Relaxed structures: ZnS

In ZnS, one S atom in 24 (site 7 of 8) was replaced by As or Bi. All runs used one cell of 48 atoms, in which the atoms and the lattice relaxed.

As substituting for S (site 7 of 8) in ZnS (P3m1), 1 in 24, relaxed in r2SCAN (VASP):
{"group": "P31m", "cell": {"a": 6.592, "c": 25.078}, "sites": [["As", "1a", 0, 0, 0.7171], ["S", "1a", 0, 0, 0.969], ["S", "2b", "1/3", "2/3", 0.7183], ["S", "2b", "1/3", "2/3", 0.9706], ["S", "3c", 0, 0.333, 0.0942], ["S", "3c", 0, 0.3335, 0.3431], ["S", "3c", 0, 0.3358, 0.5914], ["S", "3c", 0, 0.6634, 0.8458], ["S", "3c", 0, 0.6666, 0.2187], ["S", "3c", 0, 0.6676, 0.4673], ["Zn", "1a", 0, 0, 0.6226], ["Zn", "1a", 0, 0, 0.8754], ["Zn", "2b", "1/3", "2/3", 0.6234], ["Zn", "2b", "1/3", "2/3", 0.878], ["Zn", "3c", 0, 0.3321, 0.0011], ["Zn", "3c", 0, 0.3333, 0.2502], ["Zn", "3c", 0, 0.3347, 0.4985], ["Zn", "3c", 0, 0.662, 0.7525], ["Zn", "3c", 0, 0.6665, 0.1256], ["Zn", "3c", 0, 0.6669, 0.3743]]}

As substituting for S (site 7 of 8) in ZnS (P3m1), 1 in 24, relaxed in PBEsol (VASP):
{"group": "P31m", "cell": {"a": 6.558, "c": 24.941}, "sites": [["As", "1a", 0, 0, 0.7168], ["S", "1a", 0, 0, 0.969], ["S", "2b", "1/3", "2/3", 0.7184], ["S", "2b", "1/3", "2/3", 0.9705], ["S", "3c", 0, 0.333, 0.0941], ["S", "3c", 0, 0.3336, 0.343], ["S", "3c", 0, 0.3362, 0.5916], ["S", "3c", 0, 0.6635, 0.8458], ["S", "3c", 0, 0.6666, 0.2186], ["S", "3c", 0, 0.668, 0.4675], ["Zn", "1a", 0, 0, 0.6221], ["Zn", "1a", 0, 0, 0.8755], ["Zn", "2b", "1/3", "2/3", 0.6239], ["Zn", "2b", "1/3", "2/3", 0.8778], ["Zn", "3c", 0, 0.332, 0.0012], ["Zn", "3c", 0, 0.3334, 0.2499], ["Zn", "3c", 0, 0.3353, 0.4987], ["Zn", "3c", 0, 0.6617, 0.7525], ["Zn", "3c", 0, 0.6665, 0.1255], ["Zn", "3c", 0, 0.667, 0.3744]]}

Bi substituting for S (site 7 of 8) in ZnS (P3m1), 1 in 24, spin-polarized, relaxed in r2SCAN (VASP):
{"group": "P31m", "cell": {"a": 6.621, "c": 25.219}, "sites": [["Bi", "1a", 0, 0, 0.7158], ["S", "1a", 0, 0, 0.9697], ["S", "2b", "1/3", "2/3", 0.7182], ["S", "2b", "1/3", "2/3", 0.9732], ["S", "3c", 0, 0.3326, 0.0951], ["S", "3c", 0, 0.3338, 0.342], ["S", "3c", 0, 0.3409, 0.5887], ["S", "3c", 0, 0.6597, 0.8489], ["S", "3c", 0, 0.6666, 0.2185], ["S", "3c", 0, 0.6697, 0.4655], ["Zn", "1a", 0, 0, 0.6132], ["Zn", "1a", 0, 0, 0.8758], ["Zn", "2b", "1/3", "2/3", 0.6227], ["Zn", "2b", "1/3", "2/3", 0.8814], ["Zn", "3c", 0, 0.3302, 0.0027], ["Zn", "3c", 0, 0.3334, 0.2493], ["Zn", "3c", 0, 0.338, 0.4961], ["Zn", "3c", 0, 0.6357, 0.7567], ["Zn", "3c", 0, 0.6663, 0.1259], ["Zn", "3c", 0, 0.6673, 0.373]]}

Bi substituting for S (site 7 of 8) in ZnS (P3m1), 1 in 24, spin-polarized, relaxed in PBEsol (VASP):
{"group": "P31m", "cell": {"a": 6.587, "c": 25.093}, "sites": [["Bi", "1a", 0, 0, 0.7159], ["S", "1a", 0, 0, 0.9696], ["S", "2b", "1/3", "2/3", 0.7179], ["S", "2b", "1/3", "2/3", 0.9734], ["S", "3c", 0, 0.3325, 0.0952], ["S", "3c", 0, 0.3339, 0.342], ["S", "3c", 0, 0.3408, 0.5886], ["S", "3c", 0, 0.6596, 0.8489], ["S", "3c", 0, 0.6666, 0.2186], ["S", "3c", 0, 0.6699, 0.4654], ["Zn", "1a", 0, 0, 0.6131], ["Zn", "1a", 0, 0, 0.8758], ["Zn", "2b", "1/3", "2/3", 0.6226], ["Zn", "2b", "1/3", "2/3", 0.8815], ["Zn", "3c", 0, 0.3302, 0.0027], ["Zn", "3c", 0, 0.3334, 0.2494], ["Zn", "3c", 0, 0.338, 0.4961], ["Zn", "3c", 0, 0.6349, 0.7568], ["Zn", "3c", 0, 0.6662, 0.126], ["Zn", "3c", 0, 0.6675, 0.3729]]}
